Crystal record: YZrCu2 (Fm-3m)

YZrCu2 was derived from YZrZn2 (Fm-3m) by replacing Zn by Cu.

Method
Our DFT code relaxed the cell in r2SCAN, with our DFT code's soft PAW datasets, plane waves to 500 eV, Gaussian smearing of 0.1 eV. A copy was also relaxed with the hybrid HSE06 (our DFT code).

Computing times, on virtual CPUs of a shared AMD EPYC server
Method | k-points | One run
r2SCAN (our DFT code) | 9×9×9 | 35 s on 1 CPU
r2SCAN+D3(BJ)-ATM (our DFT code) | 9×9×9 | 26 s on 1 CPU
TM (VASP) | 9×9×9 | not given
HSE06 (our DFT code) | 7×7×7 | 64 s on 4 CPUs
HISS (our DFT code) | 7×7×7 | 58 s on 4 CPUs
One run is the wall time to compute the 4-atom cell from scratch, at fixed geometry with those k-points, plus any analysis of its bands, orbitals and charges, which differs between methods.

A machine-learned potential finds that this structure, once disturbed, distorts and gains at least 30 meV per atom. r2SCAN tends to overstate a metal's moments. The plasma energy is the unscreened one, from the bands' slopes on the Fermi surface, which was sampled on a fine grid of its own, and not on the k-mesh. It is not the plasmon's energy, which is shifted by transitions between bands. Among metals that have been measured, Drude fits to optical data mostly come within 10% of such values for simple and noble metals. They are up to about 40% lower for transition metals and their compounds, and lower still for strongly correlated ones. HSE06 tends to make a metal's bands too wide and its moments too large, so a GGA is often nearer to measurement. The spins were started parallel, and another order may lie lower.

Structure
The crystal is cubic (Fm-3m). Its primitive cell in JSON:
{"lattice_angstrom": [[0.0, 3.358, 3.358], [3.358, 0.0, 3.358], [3.358, 3.358, 0.0]], "species": ["Cu", "Cu", "Y", "Zr"], "fractional": [[0.25, 0.25, 0.25], [0.75, 0.75, 0.75], [0.0, 0.0, 0.0], [0.5, 0.5, 0.5]]}

Properties
Property | Method and value
Formation energy (eV/atom) | r2SCAN gives −0.095
Spin moment per atom (μB) | r2SCAN gives 0.22, HSE06 gives 0.37
Volume per atom (Å³) | r2SCAN gives 18.93
Drude plasma energy (mean over directions), in eV | r2SCAN gives 4.74

It has no band gap in r2SCAN, and the states at the Fermi level are mainly Zr d and Y d. It has none in HSE06 or HISS either. With 12×12×12 k-points in place of 9×9×9, r2SCAN gives a spin moment per atom of 0.18 μB. All-electron AM05 in the program Elk disagrees on the spin moment per atom, giving 0.00 μB. Local-orbital WC in the program SIESTA disagrees on the spin moment per atom, giving 0.00 μB.

Stability
At 0 K, PBEsol in our DFT code finds no imaginary vibration at the zone centre.